Relaxed structures: Cs2AuSbCl6

Hydrostatic pressure was applied to Cs2AuSbCl6. The atoms and the lattice relaxed at each pressure.

Cs2AuSbCl6 (P4/mmm), at 1 GPa, relaxed in PBEsol:
{"group": "P4/mmm", "cell": {"a": 5.192, "c": 10.8}, "sites": [["Au", "1a", 0, 0, 0], ["Cl", "2e", 0, 0.5, 0.5], ["Cl", "2f", 0, 0.5, 0], ["Cl", "2g", 0, 0, 0.2586], ["Cs", "2h", 0.5, 0.5, 0.218], ["Sb", "1b", 0, 0, 0.5]]}

Cs2AuSbCl6 (P4/mmm), at 2 GPa, relaxed in PBEsol:
{"group": "P4/mmm", "cell": {"a": 5.161, "c": 10.62}, "sites": [["Au", "1a", 0, 0, 0], ["Cl", "2e", 0, 0.5, 0.5], ["Cl", "2f", 0, 0.5, 0], ["Cl", "2g", 0, 0, 0.2558], ["Cs", "2h", 0.5, 0.5, 0.2205], ["Sb", "1b", 0, 0, 0.5]]}

Cs2AuSbCl6 (P4/mmm), at 3 GPa, relaxed in PBEsol:
{"group": "P4/mmm", "cell": {"a": 5.13, "c": 10.49}, "sites": [["Au", "1a", 0, 0, 0], ["Cl", "2e", 0, 0.5, 0.5], ["Cl", "2f", 0, 0.5, 0], ["Cl", "2g", 0, 0, 0.2541], ["Cs", "2h", 0.5, 0.5, 0.2224], ["Sb", "1b", 0, 0, 0.5]]}
